Relaxed structures: SrPtAs2

In SrPtAs2, a fraction x of the As atoms was replaced by Sb. Every composition used one cell of 8 atoms with 4 of these sites, and the atoms and the lattice relaxed.

SrPtAs2 (Cmcm), relaxed in r2SCAN (VASP):
{"group": "Cmcm", "cell": {"a": 4.494, "b": 16.749, "c": 4.7}, "sites": [["As", "4c", 0, 0.2547, 0.75], ["As", "4c", 0, 0.4651, 0.25], ["Pt", "4c", 0, 0.315, 0.25], ["Sr", "4c", 0, 0.1053, 0.25]]}

Sr2Pt2SbAs3 (Amm2), relaxed in PBEsol (VASP):
{"group": "Amm2", "cell": {"a": 4.676, "b": 4.537, "c": 17.283}, "sites": [["As", "2a", 0, 0, 0.7462], ["As", "2b", 0.5, 0, 0.2516], ["As", "2b", 0.5, 0, 0.5434], ["Pt", "2a", 0, 0, 0.3097], ["Pt", "2b", 0.5, 0, 0.687], ["Sb", "2a", 0, 0, 0.4617], ["Sr", "2a", 0, 0, 0.1114], ["Sr", "2b", 0.5, 0, 0.889]]}

SrPtSbAs (Amm2), relaxed in PBEsol (VASP):
{"group": "Amm2", "cell": {"a": 4.877, "b": 4.519, "c": 17.395}, "sites": [["As", "2a", 0, 0, 0.7435], ["As", "2b", 0.5, 0, 0.537], ["Pt", "2a", 0, 0, 0.3144], ["Pt", "2b", 0.5, 0, 0.6789], ["Sb", "2a", 0, 0, 0.4652], ["Sb", "2b", 0.5, 0, 0.2544], ["Sr", "2a", 0, 0, 0.1096], ["Sr", "2b", 0.5, 0, 0.897]]}

Sr2Pt2Sb3As (Amm2), relaxed in PBEsol (VASP):
{"group": "Amm2", "cell": {"a": 4.918, "b": 4.607, "c": 17.656}, "sites": [["As", "2b", 0.5, 0, 0.5363], ["Pt", "2a", 0, 0, 0.3188], ["Pt", "2b", 0.5, 0, 0.6765], ["Sb", "2a", 0, 0, 0.4668], ["Sb", "2a", 0, 0, 0.744], ["Sb", "2b", 0.5, 0, 0.2536], ["Sr", "2a", 0, 0, 0.1049], ["Sr", "2b", 0.5, 0, 0.8991]]}

SrPtSb2 (Cmcm), unstable to distortion according to a learned potential, relaxed in PBEsol (VASP):
{"group": "Cmcm", "cell": {"a": 4.63, "b": 18.009, "c": 5.048}, "sites": [["Pt", "4c", 0, 0.3157, 0.25], ["Sb", "4c", 0, 0.2562, 0.75], ["Sb", "4c", 0, 0.4612, 0.25], ["Sr", "4c", 0, 0.1061, 0.25]]}
